Relaxed structures: Cu2InGaO4

In Cu2InGaO4, one Ga atom in 4 was replaced by Sn or Hg. All runs used one cell of 32 atoms, in which the atoms and the lattice relaxed.

Sn substituting for Ga in Cu2InGaO4 (P-3m1), 1 in 4, relaxed in PBEsol (VASP):
{"group": "P-3m1", "cell": {"a": 6.385, "c": 11.576}, "sites": [["Cu", "2d", "1/3", "2/3", 0.7429], ["Cu", "6i", 0.176, 0.352, 0.2553], ["Ga", "3f", 0, 0.5, 0.5], ["In", "1a", 0, 0, 0], ["In", "3e", 0, 0.5, 0], ["O", "2d", "1/3", "2/3", 0.5835], ["O", "2d", "1/3", "2/3", 0.9014], ["O", "6i", 0.167, 0.334, 0.0975], ["O", "6i", 0.1734, 0.3469, 0.4151], ["Sn", "1b", 0, 0, 0.5]]}

Hg substituting for Ga in Cu2InGaO4 (P-3m1), 1 in 4, relaxed in PBEsol (VASP):
{"group": "P-3m1", "cell": {"a": 6.425, "c": 11.5}, "sites": [["Cu", "2d", "1/3", "2/3", 0.7456], ["Cu", "6i", 0.1865, 0.373, 0.256], ["Ga", "3f", 0, 0.5, 0.5], ["Hg", "1b", 0, 0, 0.5], ["In", "1a", 0, 0, 0], ["In", "3e", 0, 0.5, 0], ["O", "2d", "1/3", "2/3", 0.5891], ["O", "2d", "1/3", "2/3", 0.9043], ["O", "6i", 0.1669, 0.3339, 0.097], ["O", "6i", 0.1866, 0.3731, 0.4138]]}
